Hexagonal BaCaOSe from first principles

BaCaOSe was built from BaZnOS (P63mc) by replacing Zn by Ca, then replacing S by Se.

We optimised the atoms and lattice with plane-wave r2SCAN in our DFT code, keeping the symmetry. For comparison we relaxed it with the hybrid HSE06 (our DFT code), PBEsol (our DFT code) and the machine-learned potential SevenNet-0.

Computing times, on virtual CPUs of a shared AMD EPYC server
Method | k-points | One run
r2SCAN (our DFT code) | 7×7×2 | 48 s on 1 CPU
r2SCAN (VASP) | 7×7×2 | not given
PBEsol (our DFT code) | 7×7×2 | 39 s on 1 CPU
HSE06 (our DFT code) | 5×5×2 | 48 s on 2 CPUs
LC-ωPBE (our DFT code) | 5×5×2 | 72 s on 2 CPUs
SevenNet-0 | n/a | under 1 s on 1 CPU
One run is the wall time to compute the 8-atom cell from scratch, at fixed geometry with those k-points, plus any analysis of its bands, orbitals and charges, which differs between methods. Semilocal runs correct the energies, forces and stresses of HSE06 (our DFT code) and LC-ωPBE (our DFT code) for a coarse k-mesh, and a single run's time leaves them out.

The HSE06 k-mesh is coarse, which can put its gap about 0.05 eV off.

Band gap (eV): r2SCAN gives 3.49, HSE06 gives 3.92, PBEsol gives 2.91
Formation energy (eV/atom): r2SCAN gives −2.538, HSE06 gives −2.394, PBEsol gives −2.315, SevenNet-0 gives −2.307
Volume per atom (Å³): r2SCAN gives 27.64, HSE06 gives 27.62, PBEsol gives 26.69, SevenNet-0 gives 28.23
Mean static permittivity: r2SCAN gives 9.9, PBEsol gives 10.4
Bulk modulus (GPa): HSE06 gives 46, PBEsol gives 48, SevenNet-0 gives 44
Harmonic-mean electron mass (m_e): r2SCAN gives 0.350, HSE06 gives 0.334, PBEsol gives 0.323
Harmonic-mean hole mass (m_e): HSE06 gives 1.31

In r2SCAN the gap is direct; the valence edge is mainly Se p. LC-ωPBE typically makes a semiconductor's gap 4.5 eV too wide. The hybrid LC-ωPBE in our DFT code disagrees on the band gap, giving 8.67 eV.

At 0 K, r2SCAN finds no imaginary vibration at the zone centre.

The crystal is hexagonal (P63mc). Its primitive cell in extended XYZ format, in Å:
8
Lattice="4.385 0 0 -2.1925 3.7976 0 0 0 13.2769" pbc="T T T"
O 0 0 0.854
O 0 0 7.493
Se 0 2.532 4.221
Se 2.193 1.266 10.86
Ca 0 0 2.983
Ca 0 0 9.621
Ba 0 2.532 13.251
Ba 2.193 1.266 6.613

Ba has 3 O at 2.68 Å; Ca has 1 O at 2.13 and 3 Se at 2.82 Å.